Crystal record: BaPt2Zn4 (P42/mnm)

The starting structure is a calculated one from the Alexandria database (agm006026829).

How was it computed?
We optimised the atoms and lattice with plane-wave r2SCAN in our DFT code, keeping the symmetry. We then ran the hybrid HSE06 (our DFT code) on the result. For comparison we relaxed it with PBEsol (our DFT code) and the machine-learned potential MACE-MPA-0.

Computing times, on virtual CPUs of a shared AMD EPYC server
Method | k-points | One run
r2SCAN (our DFT code) | 4×4×8 | 93 s on 1 CPU
r2SCAN (VASP) | 4×4×8 | not given
PBEsol (our DFT code) | 4×4×8 | 56 s on 1 CPU
r2SCAN+D3(BJ) (our DFT code) | 4×4×8 | 55 s on 1 CPU
r2SCAN-L (VASP) | 4×4×8 | not given
HSE06 (our DFT code) | 4×4×8 | 78 s on 8 CPUs
MACE-MPA-0 | n/a | under 1 s on 1 CPU
One run is the wall time to compute the 14-atom cell from scratch, at fixed geometry with those k-points, plus any analysis of its bands, orbitals and charges, which differs between methods.

HSE06 tends to make a metal's bands too wide and its moments too large, so a GGA is often nearer to measurement. The density of states is a broadened average over interpolated bands, and can be 20% or more from the value at the Fermi level itself.

Where are the atoms?
data_BaPt2Zn4
_symmetry_space_group_name_H-M 'P42/mnm'
_symmetry_Int_Tables_number 136
_cell_length_a 7.955
_cell_length_b 7.955
_cell_length_c 4.083
_cell_angle_alpha 90
_cell_angle_beta 90
_cell_angle_gamma 90
loop_
_atom_site_label
_atom_site_fract_x
_atom_site_fract_y
_atom_site_fract_z
Zn1 0.1478 0.5855 0
Ba1 0 0 0
Pt1 0.2735 0.2735 0

What does the calculation predict?
Property | Method and value
Formation energy (eV/atom) | r2SCAN gives −0.588, PBEsol gives −0.514, MACE-MPA-0 gives −0.531
Volume per atom (Å³) | r2SCAN gives 18.45, PBEsol gives 18.00, MACE-MPA-0 gives 19.16
Bulk modulus (GPa) | PBEsol gives 97, MACE-MPA-0 gives 74
Density of states within 0.4 eV of E_F (states/eV per atom) | r2SCAN gives 0.27, HSE06 gives 0.23, PBEsol gives 0.29
Shear modulus (GPa) | PBEsol gives 31, MACE-MPA-0 gives 23
Debye temperature from elasticity (K) | PBEsol gives 221, MACE-MPA-0 gives 194
Highest phonon at Γ (cm⁻¹) | PBEsol gives 194, MACE-MPA-0 gives 164

It has no band gap in r2SCAN. It has none in HSE06 either.

What is known of its stability?
At 0 K, PBEsol finds no imaginary vibration at the zone centre.